Computed properties of Ti4Pd4Zn (I4/mmm)

The starting structure is a calculated one from the Alexandria database (agm003596313).

Method
We optimised the atoms and lattice with plane-wave r2SCAN in our DFT code, keeping the symmetry. We then ran the hybrid HSE06 (our DFT code) on the result. For comparison we relaxed it with PBEsol (our DFT code) and the machine-learned potential PET-OMat-S.

Computing times, on virtual CPUs of a shared Intel Xeon server
Method | k-points | One run
r2SCAN (our DFT code) | 9×9×9 | 2.7 min on 1 CPU
r2SCAN (VASP) | 9×9×9 | not given
PBEsol (our DFT code) | 9×9×9 | 1.8 min on 1 CPU
r2SCAN+SOC (our DFT code) | 9×9×9 | 3.2 min on 2 CPUs
MS0 (VASP) | 9×9×9 | not given
HSE06 (our DFT code) | 9×9×9 | 96 s on 16 CPUs
PET-OMat-S | n/a | under 1 s on 1 CPU
One run is the wall time to compute the 9-atom cell from scratch, at fixed geometry with those k-points, plus any analysis of its bands, orbitals and charges, which differs between methods.

HSE06 tends to make a metal's bands too wide and its moments too large, so a GGA is often nearer to measurement. The density of states is a broadened average over interpolated bands, and can be 20% or more from the value at the Fermi level itself.

Structure
data_Ti4Pd4Zn
_symmetry_space_group_name_H-M 'I4/mmm'
_symmetry_Int_Tables_number 139
_cell_length_a 8.464
_cell_length_b 8.464
_cell_length_c 3.836
_cell_angle_alpha 90
_cell_angle_beta 90
_cell_angle_gamma 90
loop_
_atom_site_label
_atom_site_fract_x
_atom_site_fract_y
_atom_site_fract_z
Ti1 0 0.3288 0
Zn1 0 0 0
Pd1 0.3334 0.3334 0

Properties
Formation energy (eV/atom): r2SCAN gives −0.483, PBEsol gives −0.489, PET-OMat-S gives −0.475
Volume per atom (Å³): r2SCAN gives 15.27, PBEsol gives 14.94, PET-OMat-S gives 15.59
Bulk modulus (GPa): PBEsol gives 165, PET-OMat-S gives 134
Density of states at E_F (states/eV per atom): r2SCAN gives 0.83, HSE06 gives 0.53, PBEsol gives 0.88
Shear modulus (GPa): PBEsol gives 49, PET-OMat-S gives 38
Debye temperature from elasticity (K): PBEsol gives 329, PET-OMat-S gives 290
Highest phonon at Γ (cm⁻¹): PBEsol gives 281, PET-OMat-S gives 275

It has no band gap in r2SCAN, and the states at the Fermi level are mainly Ti d. It has none in HSE06 either.

Stability
At 0 K, PBEsol finds no imaginary vibration at the zone centre.